Crystal record: Ge4SeTe3 (P2/c)

The starting structure is a calculated one from the Alexandria database (agm006086745).

How was it computed?
Structure relaxed by r2SCAN in the program VASP. Also run on that structure: the hybrid HSE06 (VASP). Relaxed separately: PBEsol (GPAW).

Computing times, on virtual CPUs of a shared AMD EPYC server
Method | k-points | One run
r2SCAN (VASP) | 4×3×4 | not given
r2SCAN (GPAW) | 4×3×4 | 12 min on 8 CPUs
PBEsol (GPAW) | 4×3×4 | 2.4 min on 4 CPUs
HSEsol (VASP) | 2×2×2 | not given
HSE06 (VASP) | 2×2×2 | not given
One run is the wall time to compute the 16-atom cell from scratch, at fixed geometry with those k-points, plus any analysis of its bands, orbitals and charges, which differs between methods.

Spin-orbit coupling is left out of the properties listed below, though the crystal holds Te.

What does the calculation predict?
Property | Method and value
Band gap (eV) | r2SCAN gives 0.39, HSE06 gives 0.68, PBEsol gives 0.21
Formation energy (eV/atom) | r2SCAN gives −0.039, PBEsol gives −0.126
Volume per atom (Å³) | r2SCAN gives 26.59, PBEsol gives 24.69
Harmonic-mean electron mass (m_e) | r2SCAN gives 0.075

In r2SCAN the gap is indirect; the valence edge is mainly Te p and Ge s; the conduction edge is mainly Ge p.

What has been measured?
A sample of this composition has been made, with a cell that fits R3m (Shekhawat et al., 2021).

What is known of its stability?
At 0 K, the machine-learned potential PET-OMat-S finds it unstable, with imaginary vibration at the zone centre (down to 88i cm⁻¹).

Where are the atoms?
The crystal is monoclinic (P2/c). Its primitive cell in POSCAR format:
Ge4SeTe3
1.0
7.2169 0 -0.0343
0 8.6873 0
-2.4747 0 6.7976
Ge Se Te
8 2 6
Direct
0.2471 0.153 0.9932
0.7529 0.847 0.0068
0.7529 0.153 0.5068
0.2471 0.847 0.4932
0.2677 0.3377 0.5148
0.7323 0.6623 0.4852
0.7323 0.3377 0.9852
0.2677 0.6623 0.0148
0.5 0.1418 0.75
0.5 0.8582 0.25
0 0.3696 0.75
0 0.6304 0.25
0 0.8766 0.75
0 0.1234 0.25
0.5 0.624 0.75
0.5 0.376 0.25